Crystal record: Mn4AuSn5 (P4/mmm)

This crystal was built from Co4AuGa5 (P4/mmm) by replacing Ga by Sn, then replacing Co by Mn.

The geometry is from PBEsol (GPAW, 650 eV cutoff) under symmetry constraints. Single-point runs followed with r2SCAN (VASP).

Computing times, on virtual CPUs of a shared Intel Xeon server
Method | k-points | One run
PBEsol (GPAW) | 11×11×2 | 4.4 min on 8 CPUs
r2SCAN (VASP) | 11×11×2 | not given
PBEsol+DMFT (w2dynamics) | 10×10×2 | not given
One run is the wall time to compute the 10-atom cell from scratch, at fixed geometry with those k-points, plus any analysis of its bands, orbitals and charges, which differs between methods. DMFT's k-points and times are for primitive cells, which can have fewer atoms, and one run covers its bands and all the iterations of its loop.

A machine-learned potential finds that this structure, once disturbed, distorts and gains at least 75 meV per atom. In a related crystal, the density of states at E_F still moved on a denser k-mesh. The formation energy's elemental references include antiferromagnetic fcc Mn. The density of states is a broadened average over interpolated bands, and can be 20% or more from the value at the Fermi level itself. The spins were started parallel, and another order may lie lower.

data_Mn4AuSn5
_symmetry_space_group_name_H-M 'P4/mmm'
_symmetry_Int_Tables_number 123
_cell_length_a 3.332
_cell_length_b 3.332
_cell_length_c 15.946
_cell_angle_alpha 90
_cell_angle_beta 90
_cell_angle_gamma 90
loop_
_atom_site_label
_atom_site_fract_x
_atom_site_fract_y
_atom_site_fract_z
Mn1 0 0 0.2285
Mn2 0 0 0.4087
Sn1 0.5 0.5 0.5
Sn2 0.5 0.5 0.1168
Sn3 0.5 0.5 0.3137
Au1 0 0 0

In PBEsol it is unstable against its elements.

Property | PBEsol | r2SCAN
Formation energy (eV/atom) | 0.245 | n/a
Spin moment per atom (μB) | 1.07 | 1.32
Volume per atom (Å³) | 17.71 | n/a
Density of states at E_F (states/eV per atom) | 0.70 | 0.68

It has no band gap in PBEsol, and the states at the Fermi level are mainly Mn d. The machine-learned potential MACE-MPA-0 has no result, as it relaxes the crystal to another structure. Dynamical mean-field theory (PBEsol+DMFT in w2dynamics; U = 6 eV and J = 0.76 eV on Mn d) describes the paramagnet at 600 K. Such results depend on U and J. The paramagnet is a bad metal, in which d electrons of Mn scatter too strongly to form quasiparticles, so it has no mass enhancement. It has unscreened d moments of up to 2.9 μB.